Relaxed structures: Cu3PSe4

In Cu3PSe4, one Cu atom in 12 (site 1 of 2) was replaced by Nb or Ir. All runs used one cell of 32 atoms, in which the atoms and the lattice relaxed.

Cu3PSe4 (Pmn21), relaxed in HISS+SOC:
{"group": "Pmn2_1", "cell": {"a": 7.713, "b": 6.686, "c": 6.394}, "sites": [["Cu", "2a", 0, 0.8519, 0.0015], ["Cu", "4b", 0.2453, 0.6784, 0.5131], ["P", "2a", 0, 0.1753, 0.5032], ["Se", "2a", 0, 0.1831, 0.8509], ["Se", "2a", 0, 0.8649, 0.3822], ["Se", "4b", 0.2362, 0.3334, 0.3893]]}

Nb substituting for Cu (site 1 of 2) in Cu3PSe4 (Pmn21), 1 in 12, relaxed in r2SCAN:
32
Lattice="0 -6.6937 -6.6323 0 6.5786 -6.5086 7.7714 -0.0576 -6.5705" pbc="T T T"
Se 5.939 -2.334 -14.112
Se 3.845 0.897 -13.924
Cu 5.871 -4.546 -13.186
P 3.807 -1.248 -13.127
Cu 5.677 2.025 -12.873
Se 0 -1.003 -10.903
Se 5.901 -4.515 -10.808
Se 3.839 -1.202 -10.81
Se 1.87 2.121 -10.746
Se 3.932 5.434 -10.748
Se 5.827 2.17 -10.477
Cu 1.84 -2.158 -9.942
P 0 1.041 -9.883
Cu 5.932 4.478 -9.88
Cu 3.978 -5.661 -9.836
Cu 5.71 -2.339 -9.837
Cu 3.794 0.975 -9.774
Cu 2.062 4.297 -9.775
Se 0 -5.576 -7.575
Se 1.832 -2.276 -7.541
Se 5.778 -2.348 -7.4
Se 3.926 0.954 -7.354
Se 1.993 4.289 -7.338
Se 0 1.041 -6.829
Cu 1.9 -4.489 -6.616
P 3.965 -1.191 -6.556
Cu 0 5.449 -6.65
Nb 0 -1.237 -6.296
Cu 2.094 2.082 -6.303
Se 1.944 2.228 -3.907
Se 0 -1.102 -3.774
P 0 1.219 -3.201

Nb substituting for Cu (site 1 of 2) in Cu3PSe4 (Pmn21), 1 in 12, relaxed in PBEsol:
32
Lattice="0 -6.638 -6.5656 0 6.5242 -6.4436 7.7053 -0.0569 -6.5046" pbc="T T T"
Se 5.871 -2.315 -13.991
Se 3.804 0.91 -13.794
Cu 5.827 -4.488 -13.045
P 3.784 -1.249 -13.008
Cu 5.64 1.997 -12.769
Se 0 -1.001 -10.783
Se 5.837 -4.472 -10.689
Se 3.817 -1.173 -10.683
Se 1.868 2.109 -10.628
Se 3.889 5.408 -10.622
Se 5.753 2.169 -10.399
Cu 1.836 -2.136 -9.86
Cu 5.66 -2.311 -9.751
Cu 5.869 4.445 -9.799
Cu 3.928 -5.597 -9.737
P 0 1.038 -9.741
Cu 3.777 0.984 -9.676
Cu 2.045 4.27 -9.69
Se 0 -5.52 -7.471
Se 1.834 -2.258 -7.487
Se 5.755 -2.344 -7.34
Se 3.901 0.967 -7.289
Se 1.95 4.237 -7.279
Se 0 0.962 -6.741
Cu 0 5.413 -6.581
Cu 1.878 -4.432 -6.541
P 3.922 -1.192 -6.504
Cu 2.066 2.054 -6.265
Nb 0 -1.306 -6.181
Se 1.952 2.226 -3.895
Se 0 -1.101 -3.677
P 0 1.218 -3.178

Nb substituting for Cu (site 1 of 2) in Cu3PSe4 (Pmn21), 1 in 12, relaxed in HSE06:
32
Lattice="0 -6.7371 -6.679 0 6.6241 -6.5573 7.767 -0.0565 -6.6181" pbc="T T T"
Se 5.939 -2.297 -14.155
Se 3.854 0.84 -14.041
Cu 5.849 -4.589 -13.293
P 3.844 -1.268 -13.244
Cu 5.644 2.021 -12.933
Se 3.843 -1.243 -10.972
Se 0 -0.948 -10.991
Se 5.934 -4.541 -10.895
Se 3.924 5.438 -10.912
Se 1.833 2.139 -10.834
Se 5.869 2.181 -10.517
Cu 1.811 -2.143 -10
P 0 1.067 -9.968
Cu 4.004 -5.737 -9.943
Cu 5.696 -2.368 -9.898
Cu 3.763 0.944 -9.882
Cu 5.956 4.538 -9.939
Cu 2.071 4.313 -9.837
Se 0 -5.594 -7.663
Se 1.828 -2.24 -7.537
Se 5.708 -2.363 -7.433
Se 3.913 0.896 -7.423
Se 2.059 4.318 -7.372
Se 0 1.047 -6.895
Cu 1.918 -4.532 -6.675
Cu 0 5.499 -6.718
P 3.923 -1.212 -6.626
Nb 0 -1.183 -6.29
Cu 2.123 2.077 -6.315
Se 1.898 2.238 -3.899
Se 0 -1.014 -3.758
P 0 1.238 -3.212

Nb substituting for Cu (site 1 of 2) in Cu3PSe4 (Pmn21), 1 in 12, relaxed in HISS+SOC:
32
Lattice="0 -6.7142 -6.6731 0 6.6071 -6.557 7.7095 -0.0536 -6.6151" pbc="T T T"
Se 5.85 -2.26 -14.116
Se 3.844 0.815 -14.048
Cu 5.782 -4.576 -13.297
P 3.833 -1.261 -13.249
Cu 5.595 2.024 -12.907
Se 3.837 -1.247 -11.005
Se 0 -0.946 -10.98
Se 5.897 -4.534 -10.906
Se 3.872 5.413 -10.947
Se 1.812 2.126 -10.848
Se 5.833 2.181 -10.496
Cu 3.979 -5.727 -9.953
Cu 1.81 -2.118 -9.973
P 0 1.064 -9.992
Cu 5.649 -2.386 -9.877
Cu 3.73 0.934 -9.895
Cu 5.899 4.542 -9.915
Cu 2.06 4.274 -9.819
Se 0 -5.558 -7.668
Se 1.859 -2.206 -7.501
Se 5.635 -2.357 -7.424
Se 3.865 0.869 -7.433
Se 2.075 4.304 -7.366
Se 0 1.083 -6.911
Cu 1.928 -4.522 -6.682
Cu 0 5.497 -6.71
P 3.876 -1.208 -6.634
Nb 0 -1.128 -6.271
Cu 2.114 2.078 -6.292
Se 1.876 2.235 -3.881
Se 0 -0.987 -3.735
P 0 1.234 -3.204

Ir substituting for Cu (site 1 of 2) in Cu3PSe4 (Pmn21), 1 in 12, relaxed in r2SCAN:
32
Lattice="0 -6.6373 -6.4602 0 6.5726 -6.3925 7.7788 -0.0323 -6.4263" pbc="T T T"
Se 5.81 -2.236 -13.698
Se 3.872 0.939 -13.586
Cu 5.823 -4.458 -12.821
P 3.823 -1.22 -12.829
Cu 5.861 2.026 -12.757
Se 3.914 -1.191 -10.539
Se 0 -1.015 -10.456
Se 3.865 5.414 -10.505
Se 5.889 -4.442 -10.425
Se 1.89 2.163 -10.391
Se 5.897 2.176 -10.351
Cu 3.889 -5.595 -9.599
Cu 5.855 -2.2 -9.565
Cu 1.95 -2.149 -9.649
Cu 3.889 1.01 -9.565
P 0 1.087 -9.639
Cu 5.829 4.456 -9.615
Cu 1.923 4.405 -9.531
Se 0 -5.439 -7.321
Se 1.969 -2.204 -7.271
Se 5.858 -2.284 -7.18
Se 0 0.953 -7.15
Se 3.907 0.971 -7.16
Se 1.921 4.321 -7.146
Cu 1.956 -4.426 -6.395
Ir 0 -1.276 -6.371
P 3.956 -1.188 -6.403
Cu 0 5.549 -6.4
Cu 1.918 2.058 -6.33
Se 0 -0.994 -3.955
Se 1.881 2.209 -3.925
P 0 1.162 -3.137

Ir substituting for Cu (site 1 of 2) in Cu3PSe4 (Pmn21), 1 in 12, relaxed in PBEsol:
32
Lattice="0 -6.6062 -6.4065 0 6.5519 -6.3497 7.6981 -0.0272 -6.3781" pbc="T T T"
Se 5.78 -2.261 -13.596
Se 3.856 0.954 -13.509
Cu 5.742 -4.467 -12.733
P 3.806 -1.212 -12.741
Cu 5.789 2.039 -12.647
Se 5.797 -4.399 -10.369
Se 3.88 -1.163 -10.438
Se 0 -1.004 -10.374
Se 3.818 5.416 -10.41
Se 1.901 2.18 -10.341
Se 5.812 2.194 -10.274
Cu 1.929 -2.123 -9.572
P 0 1.119 -9.56
Cu 3.852 -5.556 -9.538
Cu 5.78 -2.196 -9.481
Cu 3.846 1.023 -9.509
Cu 1.918 4.383 -9.453
Cu 5.769 4.456 -9.544
Se 0 -5.419 -7.236
Se 1.918 -2.234 -7.218
Se 5.813 -2.282 -7.124
Se 0 0.993 -7.082
Se 3.843 0.981 -7.131
Se 1.885 4.297 -7.095
Cu 1.956 -4.44 -6.355
P 3.892 -1.184 -6.363
Ir 0 -1.227 -6.301
Cu 1.909 2.066 -6.269
Cu 0 5.538 -6.345
Se 0 -1.037 -3.929
Se 1.886 2.222 -3.896
P 0 1.152 -3.116

Ir substituting for Cu (site 1 of 2) in Cu3PSe4 (Pmn21), 1 in 12, relaxed in HSE06:
32
Lattice="0 -6.6577 -6.5 0 6.5597 -6.3978 7.843 -0.049 -6.4489" pbc="T T T"
Se 5.78 -2.195 -13.749
Se 3.857 0.887 -13.607
P 3.846 -1.237 -12.874
Cu 5.909 -4.444 -12.831
Cu 5.896 1.951 -12.809
Se 3.952 -1.268 -10.628
Se 3.891 5.341 -10.577
Se 0 -1.045 -10.491
Se 5.996 -4.492 -10.393
Se 5.987 2.126 -10.382
Se 1.847 2.117 -10.342
Cu 1.966 -2.185 -9.706
P 0 1.007 -9.662
Cu 5.877 4.423 -9.655
Cu 3.908 -5.684 -9.642
Cu 5.942 -2.187 -9.595
Cu 3.935 0.925 -9.591
Cu 1.901 4.422 -9.544
Se 0 -5.419 -7.406
Se 2.063 -2.146 -7.3
Se 0 0.873 -7.267
Se 5.842 -2.271 -7.179
Se 3.986 0.936 -7.158
Se 2.001 4.338 -7.128
Ir 0 -1.339 -6.485
Cu 1.934 -4.395 -6.382
P 3.997 -1.188 -6.425
Cu 1.947 2 -6.36
Cu 0 5.571 -6.426
Se 0 -0.914 -3.973
Se 1.856 2.175 -3.933
P 0 1.167 -3.154
